Relaxed structures: TaNbN2

Superlattices of TaNbN2 and TaNbC2 were built with (010) interfaces. Each has n planes of N and then n of C, and n was varied. Indices refer to the conventional cell of the ordered crystal (Pmma). On the hexagonal axes of the simpler crystal in which Nb and Ta aren't told apart, (010) is of the type {11-20}. Each stands free: its atoms and lattice relaxed, so the two kinds of layer share one in-plane lattice. The two pure crystals are given unstrained, in the same structure.

TaNbC2 (Pmma), relaxed in PBE (VASP):
{"group": "Pmma", "cell": {"a": 5.358, "b": 3.111, "c": 5.388}, "sites": [["C", "2a", 0, 0, 0], ["C", "2d", 0, 0.5, 0.5], ["Nb", "2e", 0.25, 0, 0.6661], ["Ta", "2f", 0.25, 0.5, 0.167]]}
